Relaxed structures: NiGa5

In NiGa5, one Ni atom in 4 was replaced by Co or Pt. All runs used one cell of 24 atoms, in which the atoms and the lattice relaxed.

NiGa5 (I4/mcm), relaxed in r2SCAN (our DFT code):
{"group": "I4/mcm", "cell": {"a": 6.261, "c": 9.633}, "sites": [["Ga", "4c", 0, 0, 0], ["Ga", "16l", 0.1502, 0.3498, 0.143], ["Ni", "4a", 0, 0, 0.25]]}

NiGa5 (I4/mcm), relaxed in PBEsol (our DFT code):
{"group": "I4/mcm", "cell": {"a": 6.227, "c": 9.643}, "sites": [["Ga", "4c", 0, 0, 0], ["Ga", "16l", 0.1507, 0.3493, 0.142], ["Ni", "4a", 0, 0, 0.25]]}

NiGa5 (I4/mcm), relaxed in vdW-DF3-opt2 (Quantum ESPRESSO):
{"group": "I4/mcm", "cell": {"a": 6.293, "c": 9.701}, "sites": [["Ga", "4c", 0, 0, 0], ["Ga", "16l", 0.1504, 0.3496, 0.1421], ["Ni", "4a", 0, 0, 0.25]]}

NiGa5 (I4/mcm), relaxed in r2SCAN+rVV10 (our DFT code):
{"group": "I4/mcm", "cell": {"a": 6.226, "c": 9.611}, "sites": [["Ga", "4c", 0, 0, 0], ["Ga", "16l", 0.1502, 0.3498, 0.1428], ["Ni", "4a", 0, 0, 0.25]]}

NiGa5 (I4/mcm), relaxed in HSE06 (our DFT code):
{"group": "I4/mcm", "cell": {"a": 6.282, "c": 9.7}, "sites": [["Ga", "4c", 0, 0, 0], ["Ga", "16l", 0.1509, 0.3491, 0.1424], ["Ni", "4a", 0, 0, 0.25]]}

Co substituting for Ni in NiGa5 (I4/mcm), 1 in 4, relaxed in r2SCAN (our DFT code):
{"group": "P422", "cell": {"a": 6.254, "c": 9.604}, "sites": [["Co", "1b", 0, 0, 0.5], ["Ga", "2g", 0, 0, 0.2511], ["Ga", "2h", 0.5, 0.5, 0.2518], ["Ga", "8p", 0.1484, 0.3467, 0.6057], ["Ga", "8p", 0.1512, 0.3497, 0.892], ["Ni", "1a", 0, 0, 0], ["Ni", "1c", 0.5, 0.5, 0], ["Ni", "1d", 0.5, 0.5, 0.5]]}

Co substituting for Ni in NiGa5 (I4/mcm), 1 in 4, relaxed in PBEsol (our DFT code):
{"group": "P422", "cell": {"a": 6.213, "c": 9.635}, "sites": [["Co", "1b", 0, 0, 0.5], ["Ga", "2g", 0, 0, 0.2511], ["Ga", "2h", 0.5, 0.5, 0.2517], ["Ga", "8p", 0.1488, 0.3464, 0.6064], ["Ga", "8p", 0.1516, 0.3492, 0.8915], ["Ni", "1a", 0, 0, 0], ["Ni", "1c", 0.5, 0.5, 0], ["Ni", "1d", 0.5, 0.5, 0.5]]}

Co substituting for Ni in NiGa5 (I4/mcm), 1 in 4, relaxed in vdW-DF3-opt2 (Quantum ESPRESSO):
{"group": "P422", "cell": {"a": 6.272, "c": 9.701}, "sites": [["Co", "1b", 0, 0, 0.5], ["Ga", "2g", 0, 0, 0.2511], ["Ga", "2h", 0.5, 0.5, 0.2517], ["Ga", "8p", 0.1481, 0.3468, 0.6063], ["Ga", "8p", 0.151, 0.3497, 0.8916], ["Ni", "1a", 0, 0, 0], ["Ni", "1c", 0.5, 0.5, 0], ["Ni", "1d", 0.5, 0.5, 0.5]]}

Co substituting for Ni in NiGa5 (I4/mcm), 1 in 4, relaxed in r2SCAN+rVV10 (our DFT code):
{"group": "P422", "cell": {"a": 6.222, "c": 9.58}, "sites": [["Co", "1b", 0, 0, 0.5], ["Ga", "2g", 0, 0, 0.2511], ["Ga", "2h", 0.5, 0.5, 0.2517], ["Ga", "8p", 0.1485, 0.3467, 0.606], ["Ga", "8p", 0.1513, 0.3496, 0.8918], ["Ni", "1a", 0, 0, 0], ["Ni", "1c", 0.5, 0.5, 0], ["Ni", "1d", 0.5, 0.5, 0.5]]}

Co substituting for Ni in NiGa5 (I4/mcm), 1 in 4, relaxed in HSE06 (our DFT code):
{"group": "P422", "cell": {"a": 6.266, "c": 9.679}, "sites": [["Co", "1b", 0, 0, 0.5], ["Ga", "2g", 0, 0, 0.2515], ["Ga", "2h", 0.5, 0.5, 0.2522], ["Ga", "8p", 0.1489, 0.3456, 0.6055], ["Ga", "8p", 0.1517, 0.349, 0.8917], ["Ni", "1a", 0, 0, 0], ["Ni", "1c", 0.5, 0.5, 0], ["Ni", "1d", 0.5, 0.5, 0.5]]}

Pt substituting for Ni in NiGa5 (I4/mcm), 1 in 4, relaxed in r2SCAN (our DFT code):
{"group": "P422", "cell": {"a": 6.314, "c": 9.687}, "sites": [["Ga", "2g", 0, 0, 0.2426], ["Ga", "2h", 0.5, 0.5, 0.2486], ["Ga", "8p", 0.1517, 0.3511, 0.8941], ["Ga", "8p", 0.153, 0.3595, 0.6094], ["Ni", "1a", 0, 0, 0], ["Ni", "1c", 0.5, 0.5, 0], ["Ni", "1d", 0.5, 0.5, 0.5], ["Pt", "1b", 0, 0, 0.5]]}

Pt substituting for Ni in NiGa5 (I4/mcm), 1 in 4, relaxed in PBEsol (our DFT code):
{"group": "P422", "cell": {"a": 6.275, "c": 9.706}, "sites": [["Ga", "2g", 0, 0, 0.2427], ["Ga", "2h", 0.5, 0.5, 0.2485], ["Ga", "8p", 0.1519, 0.3506, 0.8931], ["Ga", "8p", 0.1537, 0.3589, 0.6103], ["Ni", "1a", 0, 0, 0], ["Ni", "1c", 0.5, 0.5, 0], ["Ni", "1d", 0.5, 0.5, 0.5], ["Pt", "1b", 0, 0, 0.5]]}

Pt substituting for Ni in NiGa5 (I4/mcm), 1 in 4, relaxed in vdW-DF3-opt2 (Quantum ESPRESSO):
{"group": "P422", "cell": {"a": 6.342, "c": 9.763}, "sites": [["Ga", "2g", 0, 0, 0.2426], ["Ga", "2h", 0.5, 0.5, 0.2485], ["Ga", "8p", 0.1515, 0.351, 0.893], ["Ga", "8p", 0.1533, 0.3593, 0.6102], ["Ni", "1a", 0, 0, 0], ["Ni", "1c", 0.5, 0.5, 0], ["Ni", "1d", 0.5, 0.5, 0.5], ["Pt", "1b", 0, 0, 0.5]]}

Pt substituting for Ni in NiGa5 (I4/mcm), 1 in 4, relaxed in r2SCAN+rVV10 (our DFT code):
{"group": "P422", "cell": {"a": 6.28, "c": 9.665}, "sites": [["Ga", "2g", 0, 0, 0.2426], ["Ga", "2h", 0.5, 0.5, 0.2486], ["Ga", "8p", 0.1517, 0.351, 0.8938], ["Ga", "8p", 0.1532, 0.3595, 0.6097], ["Ni", "1a", 0, 0, 0], ["Ni", "1c", 0.5, 0.5, 0], ["Ni", "1d", 0.5, 0.5, 0.5], ["Pt", "1b", 0, 0, 0.5]]}

Pt substituting for Ni in NiGa5 (I4/mcm), 1 in 4, relaxed in HSE06 (our DFT code):
{"group": "P422", "cell": {"a": 6.332, "c": 9.751}, "sites": [["Ga", "2g", 0, 0, 0.2427], ["Ga", "2h", 0.5, 0.5, 0.2488], ["Ga", "8p", 0.1523, 0.3506, 0.8937], ["Ga", "8p", 0.1531, 0.3582, 0.6096], ["Ni", "1a", 0, 0, 0], ["Ni", "1c", 0.5, 0.5, 0], ["Ni", "1d", 0.5, 0.5, 0.5], ["Pt", "1b", 0, 0, 0.5]]}
